Relaxed structures: Ti3Co3Ge2Si

One point defect at a time was put into Ti3Co3Ge2Si: Ge vacancy (next to 3 Co and 6 Ti); Ge vacancy (next to 6 Co and 3 Ti). The perfect cell has 27 atoms. Its lattice was held, and the atoms relaxed.

A neutral Ge vacancy (next to 6 Co and 3 Ti) in Ti3Co3Ge2Si (P3), 27-atom cell, relaxed in PBEsol:
{"group": "R3", "cell": {"a": 10.447, "c": 11.177}, "sites": [["Co", "9b", 0.1558, 0.0828, 0.3306], ["Co", "9b", 0.1582, 0.0834, 0.0029], ["Co", "9b", 0.1646, 0.0873, 0.666], ["Ge", "3a", 0, 0, 0.5009], ["Ge", "3a", 0, 0, 0.8317], ["Ge", "9b", 0.0073, 0.3386, 0.0001], ["Si", "9b", 0.0075, 0.6694, 0.0003], ["Ti", "9b", 0.0418, 0.5248, 0.1726], ["Ti", "9b", 0.0441, 0.5243, 0.4927], ["Ti", "9b", 0.1002, 0.5535, 0.8351]]}
